Computed properties of Hf5SnN6 (C2/m)

Hf5SnN6 was built from Ti5SnN6 (C2/m; itself made from TiN by substitution) by replacing Ti by Hf.

VASP relaxed the cell in PBEsol, with PBE PAW potentials (N, Sn_d, Hf_pv), a 520 eV cutoff, Gaussian smearing of 0.1 eV. A copy was also relaxed with the machine-learned potential PET-OMat-S.

Computing times, on virtual CPUs of a shared server
Method | k-points | One run
PBEsol (VASP) | 7×7×6 | 2.7 min on 4 CPUs
r2SCAN (VASP) | 7×7×6 | 2.6 min on 8 CPUs
PET-OMat-S | n/a | under 1 s on 1 CPU
One run is the wall time to compute the 12-atom cell from scratch, at fixed geometry with those k-points, plus any analysis of its bands, orbitals and charges, which differs between methods.

The density of states is a broadened average over interpolated bands, and can be 20% or more from the value at the Fermi level itself.

Monoclinic, C2/m (No. 12), with a = 5.615 Å, b = 9.654 Å, c = 5.621 Å, β = 109.2°
N 8j (0.236, 0.174, 0.235), 4i (0.236, 0, 0.756)
Hf 2a (0, 0, 0), 4h (0, 0.167, 1/2), 4g (0, 0.338, 0)
Sn 2d (0, 1/2, 1/2)

Property | Method and value
Formation energy (eV/atom) | PBEsol gives −1.437, PET-OMat-S gives −1.298
Volume per atom (Å³) | PBEsol gives 11.99, PET-OMat-S gives 12.38
Bulk modulus (GPa) | PET-OMat-S gives 212
Density of states within 0.4 eV of E_F (states/eV per atom) | PBEsol gives 0.28

It has no band gap in PBEsol, and the states at the Fermi level are mainly Hf d and N p.

At 0 K, PET-OMat-S finds no imaginary vibration at the zone centre.